Relaxed structures: HfSi

Films of HfSi with (100) faces were cut to different thicknesses. Each has the bulk's composition, and bare surfaces. The in-plane lattice was held at the bulk's, and all atoms relaxed.

The (100) surface of HfSi (Pnma), 6.8 Å film, relaxed in LDA (GPAW):
8
Lattice="3.7322 0 0 0 5.1705 0 0 0 18.7734" pbc="T T F"
Hf 0.933 1.987 6.803
Si 0.933 4.514 7.211
Si 2.799 0.644 7.975
Hf 2.799 3.196 8.898
Hf 0.933 0.611 9.875
Si 0.933 3.229 10.798
Si 2.799 1.929 11.562
Hf 2.799 4.572 11.97

The (100) surface of HfSi (Pnma), 10.2 Å film, relaxed in LDA (GPAW):
12
Lattice="3.7322 0 0 0 5.1705 0 0 0 22.1657" pbc="T T F"
Hf 0.933 2.019 6.8
Si 0.933 4.551 7.208
Si 2.799 0.691 7.969
Hf 2.799 3.23 8.882
Hf 0.933 0.651 9.876
Si 0.933 3.302 10.793
Si 2.799 1.869 11.373
Hf 2.799 4.52 12.289
Hf 0.933 1.94 13.283
Si 0.933 4.48 14.196
Si 2.799 0.62 14.958
Hf 2.799 3.151 15.366

The (100) surface of HfSi (Pnma), 13.6 Å film, relaxed in LDA (GPAW):
16
Lattice="3.7322 0 0 0 5.1705 0 0 0 25.5581" pbc="T T F"
Hf 0.933 1.995 6.801
Si 0.933 4.524 7.214
Si 2.799 0.666 7.971
Hf 2.799 3.206 8.879
Hf 0.933 0.64 9.883
Si 0.933 3.291 10.784
Si 2.799 1.853 11.373
Hf 2.799 4.508 12.268
Hf 0.933 1.922 13.29
Si 0.933 4.438 14.186
Si 2.799 0.706 14.774
Hf 2.799 3.225 15.675
Hf 0.933 0.621 16.68
Si 0.933 3.251 17.587
Si 2.799 1.939 18.344
Hf 2.799 4.58 18.757

The (100) surface of HfSi (Pnma), 17.0 Å film, relaxed in LDA (GPAW):
20
Lattice="3.7322 0 0 0 5.1705 0 0 0 28.9504" pbc="T T F"
Hf 0.933 2.011 6.796
Si 0.933 4.543 7.212
Si 2.799 0.683 7.967
Hf 2.799 3.222 8.878
Hf 0.933 0.657 9.88
Si 0.933 3.31 10.782
Si 2.799 1.867 11.37
Hf 2.799 4.525 12.271
Hf 0.933 1.933 13.29
Si 0.933 4.449 14.179
Si 2.799 0.722 14.771
Hf 2.799 3.238 15.661
Hf 0.933 0.646 16.68
Si 0.933 3.304 17.58
Si 2.799 1.86 18.168
Hf 2.799 4.513 19.071
Hf 0.933 1.948 20.072
Si 0.933 4.488 20.984
Si 2.799 0.628 21.739
Hf 2.799 3.159 22.154
